Relaxed structures: WSnSe4

In WSnSe4, one W atom in 4 was replaced by Cr, Nb or Ta. All runs used one cell of 24 atoms, in which the atoms and the lattice relaxed.

WSnSe4 (P-6m2), relaxed in r2SCAN+rVV10 (VASP):
{"group": "P-6m2", "cell": {"a": 3.529, "c": 12.901}, "sites": [["Se", "2g", 0, 0, 0.3647], ["Se", "2h", "1/3", "2/3", 0.1236], ["Sn", "1d", "1/3", "2/3", 0.5], ["W", "1a", 0, 0, 0]]}

Cr substituting for W in WSnSe4 (P-6m2), 1 in 4, relaxed in rev-vdW-DF2 (VASP) (doubtful):
{"group": "P-6m2", "cell": {"a": 7.01, "c": 12.899}, "sites": [["Cr", "1a", 0, 0, 0], ["Se", "2g", 0, 0, 0.3586], ["Se", "2i", "2/3", "1/3", 0.1253], ["Se", "6n", 0.0005, 0.5002, 0.3585], ["Se", "6n", 0.1627, 0.3254, 0.1221], ["Sn", "1f", "2/3", "1/3", 0.5], ["Sn", "3k", 0.1666, 0.3332, 0.5], ["W", "3j", 0.0001, 0.5001, 0]]}

Nb substituting for W in WSnSe4 (P-6m2), 1 in 4, relaxed in rev-vdW-DF2 (VASP):
{"group": "P-6m2", "cell": {"a": 7.105, "c": 12.626}, "sites": [["Nb", "1a", 0, 0, 0], ["Se", "2g", 0, 0, 0.3583], ["Se", "2i", "2/3", "1/3", 0.1254], ["Se", "6n", 0.1696, 0.3393, 0.1276], ["Se", "6n", 0.5001, 0.0003, 0.3583], ["Sn", "1f", "2/3", "1/3", 0.5], ["Sn", "3k", 0.1666, 0.3332, 0.5], ["W", "3j", 0.0026, 0.5013, 0]]}

Ta substituting for W in WSnSe4 (P-6m2), 1 in 4, relaxed in rev-vdW-DF2 (VASP):
{"group": "P-6m2", "cell": {"a": 7.099, "c": 12.669}, "sites": [["Se", "2g", 0, 0, 0.3586], ["Se", "2i", "2/3", "1/3", 0.1254], ["Se", "6n", 0.169, 0.3381, 0.1271], ["Se", "6n", 0.5001, 0.0002, 0.3586], ["Sn", "1f", "2/3", "1/3", 0.5], ["Sn", "3k", 0.1666, 0.3332, 0.5], ["Ta", "1a", 0, 0, 0], ["W", "3j", 0.0013, 0.5006, 0]]}

Ta substituting for W in WSnSe4 (P-6m2), 1 in 4, relaxed in r2SCAN+rVV10 (VASP):
{"group": "P-6m2", "cell": {"a": 7.104, "c": 12.775}, "sites": [["Se", "2g", 0, 0, 0.3637], ["Se", "2i", "2/3", "1/3", 0.1231], ["Se", "6n", 0.169, 0.338, 0.1247], ["Se", "6n", 0.5, 0.0001, 0.3637], ["Sn", "1f", "2/3", "1/3", 0.5], ["Sn", "3k", 0.1666, 0.3333, 0.5], ["Ta", "1a", 0, 0, 0], ["W", "3j", 0.0009, 0.5005, 0]]}
